Relaxed structures: Y2BiTe

Films of Y2BiTe with (11-20) faces were cut to different thicknesses. Each has the bulk's composition, and bare surfaces. Indices refer to the conventional cell of the ordered crystal (R-3m). The in-plane lattice was held at the bulk's, and all atoms relaxed.

The (11-20) surface of Y2BiTe (R-3m), 4.4 Å film, relaxed in r2SCAN:
8
Lattice="7.6324 0.0049 0 -2.5699 7.2203 0 0 0 15.1838" pbc="T T F"
Bi -1.285 3.61 6.06
Te 3.816 0.002 6.302
Y 1.205 1.753 6.981
Y 3.858 5.472 6.981
Y 5.143 1.862 8.203
Y -0.08 5.364 8.203
Te 2.531 3.613 8.882
Bi 0 0 9.124

The (11-20) surface of Y2BiTe (R-3m), 4.4 Å film, relaxed in PBEsol:
8
Lattice="7.5194 -0.0002 0 -2.5366 7.1267 0 0 0 15.1838" pbc="T T F"
Bi -1.268 3.563 6.057
Te 3.76 0 6.306
Y 1.192 1.721 6.975
Y 3.791 5.405 6.975
Y 5.059 1.842 8.209
Y -0.076 5.285 8.209
Te 2.491 3.563 8.878
Bi 0 0 9.127

The (11-20) surface of Y2BiTe (R-3m), 6.6 Å film, relaxed in r2SCAN:
12
Lattice="7.6324 0.0049 0 -2.5699 7.2203 0 0 0 17.3676" pbc="T T F"
Bi -1.285 3.61 6.225
Te 3.816 0.002 6.48
Y 1.264 1.872 6.689
Y 3.799 5.353 6.689
Bi 0 0 8.684
Y 5.137 1.877 8.684
Te 2.531 3.613 8.684
Y -0.074 5.348 8.684
Y 1.264 1.872 10.678
Y 3.799 5.353 10.678
Te 3.816 0.002 10.888
Bi -1.285 3.61 11.142

The (11-20) surface of Y2BiTe (R-3m), 6.6 Å film, relaxed in PBEsol:
12
Lattice="7.5194 -0.0002 0 -2.5366 7.1267 0 0 0 17.3676" pbc="T T F"
Bi -1.268 3.563 6.231
Te 3.76 0 6.495
Y 1.255 1.831 6.697
Y 3.728 5.296 6.697
Bi 0 0 8.684
Y 5.045 1.853 8.684
Te 2.491 3.563 8.684
Y -0.062 5.273 8.684
Y 1.255 1.831 10.67
Y 3.728 5.296 10.67
Te 3.76 0 10.873
Bi -1.268 3.563 11.136

The (11-20) surface of Y2BiTe (R-3m), 8.7 Å film, relaxed in r2SCAN:
16
Lattice="7.6324 0.0049 0 -2.5699 7.2203 0 0 0 19.5514" pbc="T T F"
Bi -1.285 3.61 6.157
Te 3.816 0.002 6.344
Y 1.292 1.911 6.789
Y 3.771 5.314 6.789
Y 5.111 1.853 8.48
Y -0.048 5.372 8.48
Bi 0 0 8.718
Te 2.531 3.613 8.893
Te 3.816 0.002 10.659
Bi -1.285 3.61 10.833
Y 1.237 1.762 11.072
Y 3.826 5.464 11.072
Y 5.056 1.704 12.763
Y 0.007 5.521 12.763
Te 2.531 3.613 13.208
Bi 0 0 13.394

The (11-20) surface of Y2BiTe (R-3m), 8.7 Å film, relaxed in PBEsol:
16
Lattice="7.5194 -0.0002 0 -2.5366 7.1267 0 0 0 19.5514" pbc="T T F"
Bi -1.268 3.563 6.184
Te 3.76 0 6.368
Y 1.282 1.872 6.828
Y 3.701 5.255 6.828
Y 5.02 1.826 8.501
Y -0.037 5.3 8.501
Bi 0 0 8.753
Te 2.491 3.563 8.914
Te 3.76 0 10.637
Bi -1.268 3.563 10.798
Y 1.231 1.737 11.051
Y 3.751 5.39 11.051
Y 4.969 1.692 12.724
Y 0.014 5.435 12.724
Te 2.491 3.563 13.184
Bi 0 0 13.367

The (11-20) surface of Y2BiTe (R-3m), 10.9 Å film, relaxed in r2SCAN:
20
Lattice="7.6324 0.0049 0 -2.5699 7.2203 0 0 0 21.7353" pbc="T T F"
Bi -1.285 3.61 6.192
Te 3.816 0.002 6.411
Y 1.303 1.926 6.717
Y 3.759 5.299 6.717
Y 5.124 1.858 8.55
Y -0.061 5.367 8.55
Bi 0 0 8.625
Te 2.531 3.613 8.798
Te 3.816 0.002 10.868
Y 1.229 1.787 10.868
Bi -1.285 3.61 10.868
Y 3.834 5.438 10.868
Te 2.531 3.613 12.938
Bi 0 0 13.11
Y 5.124 1.858 13.186
Y -0.061 5.367 13.186
Y 1.303 1.926 15.018
Y 3.759 5.299 15.018
Te 3.816 0.002 15.325
Bi -1.285 3.61 15.544

The (11-20) surface of Y2BiTe (R-3m), 10.9 Å film, relaxed in PBEsol:
20
Lattice="7.5194 -0.0002 0 -2.5366 7.1267 0 0 0 21.7353" pbc="T T F"
Bi -1.268 3.563 6.243
Te 3.76 0 6.449
Y 1.289 1.883 6.764
Y 3.694 5.243 6.764
Y 5.028 1.825 8.595
Y -0.045 5.301 8.595
Bi 0 0 8.669
Te 2.491 3.563 8.818
Te 3.76 0 10.868
Y 1.227 1.767 10.868
Bi -1.268 3.563 10.868
Y 3.756 5.36 10.868
Te 2.491 3.563 12.917
Bi 0 0 13.067
Y 5.028 1.825 13.14
Y -0.045 5.301 13.14
Y 1.289 1.883 14.971
Y 3.694 5.243 14.971
Te 3.76 0 15.286
Bi -1.268 3.563 15.492
